Relaxed structures: Sn4SSe2Te

Sheets with different numbers of (001) layers were taken from layered Sn4SSe2Te, stacked as in the bulk. Indices refer to the conventional cell of the ordered crystal (Pm). Each sheet stands free in vacuum, and its atoms and in-plane lattice relaxed.

Sn4SSe2Te (Pm), relaxed in rev-vdW-DF2 (VASP):
{"group": "Pm", "cell": {"a": 4.574, "b": 4.219, "c": 11.667, "beta": 90.05}, "sites": [["S", "1a", 0.5029, 0, 0.8557], ["Se", "1b", 0.0108, 0.5, 0.6505], ["Se", "1b", 0.4721, 0.5, 0.1391], ["Sn", "1a", 0.6002, 0, 0.6324], ["Sn", "1a", 0.8704, 0, 0.1037], ["Sn", "1b", 0.1337, 0.5, 0.8831], ["Sn", "1b", 0.4327, 0.5, 0.3785], ["Te", "1a", 0.9772, 0, 0.3569]]}

A sheet of Sn4SSe2Te (Pm), 1 layer, relaxed in rev-vdW-DF2 (VASP):
8
Lattice="4.5498 0 0 0 4.2428 0 0 0 21.6995" pbc="T T F"
Sn 2.019 2.121 6.628
Te 4.442 0 6.677
Se 2.154 2.121 9.374
Sn 4.012 0 9.643
Sn 0.571 2.121 12.303
S 2.281 0 12.58
Se 0.037 2.121 15.009
Sn 2.682 0 15.156

A sheet of Sn4SSe2Te (Pm), 2 layers, relaxed in rev-vdW-DF2 (VASP):
16
Lattice="4.5634 0 0 0 4.228 0 0 0 33.3126" pbc="T T F"
Sn 2.017 2.114 6.617
Te 4.452 0 6.678
Se 2.155 2.114 9.366
Sn 4.015 0 9.648
Sn 0.606 2.114 12.278
S 2.301 0 12.587
Se 0.054 2.114 14.993
Sn 2.735 0 15.191
Sn 1.948 2.114 18.121
Te 4.434 0 18.393
Se 2.132 2.114 20.92
Sn 3.947 0 21.34
Sn 0.557 2.114 23.912
S 2.266 0 24.201
Se 0.011 2.114 26.623
Sn 2.675 0 26.779
